Relaxed structures: Ge

In pure Ge, a fraction x of the Ge atoms was replaced by As. Every composition used one cell of 6 atoms, and the atoms and the lattice relaxed.

Ge (C2/m), relaxed in PBEsol (GPAW) (doubtful: the cells may differ in a second way, such as a distortion that only some of them made, so their differences needn't come from the stated change):
{"group": "C2/m", "cell": {"a": 3.781, "b": 3.766, "c": 2.667, "beta": 90.16}, "sites": [["Ge", "2d", 0, 0.5, 0.5]]}

Ge (C2/m), relaxed in r2SCAN (our DFT code) (doubtful: the cells may differ in a second way, such as a distortion that only some of them made, so their differences needn't come from the stated change):
{"group": "C2/m", "cell": {"a": 3.79, "b": 3.787, "c": 2.678, "beta": 90.12}, "sites": [["Ge", "2d", 0, 0.5, 0.5]]}

Ge (C2/m), relaxed in HSE06 (our DFT code) (doubtful: the cells may differ in a second way, such as a distortion that only some of them made, so their differences needn't come from the stated change):
{"group": "C2/m", "cell": {"a": 3.759, "b": 3.822, "c": 2.675, "beta": 91.12}, "sites": [["Ge", "2d", 0, 0.5, 0.5]]}

Ge5As (C2/m), unstable to distortion according to a learned potential, relaxed in PBEsol (GPAW) (doubtful: the cells may differ in a second way, such as a distortion that only some of them made, so their differences needn't come from the stated change):
{"group": "C2/m", "cell": {"a": 11.38, "b": 3.773, "c": 6.522, "beta": 124.93}, "sites": [["As", "2a", 0, 0, 0], ["Ge", "2d", 0, 0.5, 0.5], ["Ge", "4i", 0.1614, 0.5, 0.331], ["Ge", "4i", 0.1664, 0, 0.8317]]}

Ge5As (C2/m), unstable to distortion according to a learned potential, relaxed in r2SCAN (our DFT code) (doubtful: the cells may differ in a second way, such as a distortion that only some of them made, so their differences needn't come from the stated change):
{"group": "C2/m", "cell": {"a": 11.441, "b": 3.789, "c": 6.559, "beta": 124.97}, "sites": [["As", "2a", 0, 0, 0], ["Ge", "2d", 0, 0.5, 0.5], ["Ge", "4i", 0.1602, 0.5, 0.331], ["Ge", "4i", 0.1663, 0, 0.832]]}

Ge5As (C2/m), unstable to distortion according to a learned potential, relaxed in HSE06 (our DFT code) (doubtful: the cells may differ in a second way, such as a distortion that only some of them made, so their differences needn't come from the stated change):
{"group": "C2/m", "cell": {"a": 11.458, "b": 3.78, "c": 6.548, "beta": 124.78}, "sites": [["As", "2c", 0, 0, 0.5], ["Ge", "2b", 0, 0.5, 0], ["Ge", "4i", 0.1581, 0.5, 0.4862], ["Ge", "4i", 0.1643, 0, 0.998]]}

GeAs2 (C2/m), relaxed in PBEsol (GPAW) (doubtful: the cells may differ in a second way, such as a distortion that only some of them made, so their differences needn't come from the stated change):
{"group": "C2/m", "cell": {"a": 6.548, "b": 3.778, "c": 4.665, "beta": 90.1}, "sites": [["As", "4i", 0.1664, 0, 0.8268], ["Ge", "2d", 0, 0.5, 0.5]]}

GeAs2 (C2/m), relaxed in r2SCAN (our DFT code) (doubtful: the cells may differ in a second way, such as a distortion that only some of them made, so their differences needn't come from the stated change):
{"group": "C2/m", "cell": {"a": 6.589, "b": 3.802, "c": 4.677, "beta": 90.06}, "sites": [["As", "4i", 0.1664, 0, 0.8243], ["Ge", "2d", 0, 0.5, 0.5]]}

GeAs5 (C2/m), unstable to distortion according to a learned potential, relaxed in PBEsol (GPAW) (doubtful: the cells may differ in a second way, such as a distortion that only some of them made, so their differences needn't come from the stated change):
{"group": "C2/m", "cell": {"a": 11.376, "b": 3.788, "c": 6.585, "beta": 125.11}, "sites": [["As", "2a", 0, 0, 0], ["As", "4i", 0.1645, 0, 0.8284], ["As", "4i", 0.1653, 0.5, 0.3339], ["Ge", "2d", 0, 0.5, 0.5]]}

GeAs5 (C2/m), unstable to distortion according to a learned potential, relaxed in r2SCAN (our DFT code) (doubtful: the cells may differ in a second way, such as a distortion that only some of them made, so their differences needn't come from the stated change):
{"group": "C2/m", "cell": {"a": 11.437, "b": 3.809, "c": 6.618, "beta": 125.14}, "sites": [["As", "2a", 0, 0, 0], ["As", "4i", 0.1637, 0, 0.827], ["As", "4i", 0.165, 0.5, 0.334], ["Ge", "2d", 0, 0.5, 0.5]]}

GeAs5 (C2/m), unstable to distortion according to a learned potential, relaxed in HSE06 (our DFT code) (doubtful: the cells may differ in a second way, such as a distortion that only some of them made, so their differences needn't come from the stated change):
{"group": "C2/m", "cell": {"a": 11.386, "b": 3.79, "c": 6.581, "beta": 125.04}, "sites": [["As", "2a", 0, 0, 0], ["As", "4i", 0.1643, 0, 0.8282], ["As", "4i", 0.1652, 0.5, 0.3334], ["Ge", "2d", 0, 0.5, 0.5]]}

As (C2/m), relaxed in PBEsol (GPAW) (doubtful: the cells may differ in a second way, such as a distortion that only some of them made, so their differences needn't come from the stated change):
{"group": "C2/m", "cell": {"a": 3.798, "b": 3.813, "c": 2.698, "beta": 90.06}, "sites": [["As", "2d", 0, 0.5, 0.5]]}

As (C2/m), relaxed in r2SCAN (our DFT code) (doubtful: the cells may differ in a second way, such as a distortion that only some of them made, so their differences needn't come from the stated change):
{"group": "C2/m", "cell": {"a": 3.82, "b": 3.829, "c": 2.714, "beta": 90.05}, "sites": [["As", "2d", 0, 0.5, 0.5]]}

As (C2/m), relaxed in HSE06 (our DFT code) (doubtful: the cells may differ in a second way, such as a distortion that only some of them made, so their differences needn't come from the stated change):
{"group": "C2/m", "cell": {"a": 3.79, "b": 3.816, "c": 2.7, "beta": 90.17}, "sites": [["As", "2d", 0, 0.5, 0.5]]}
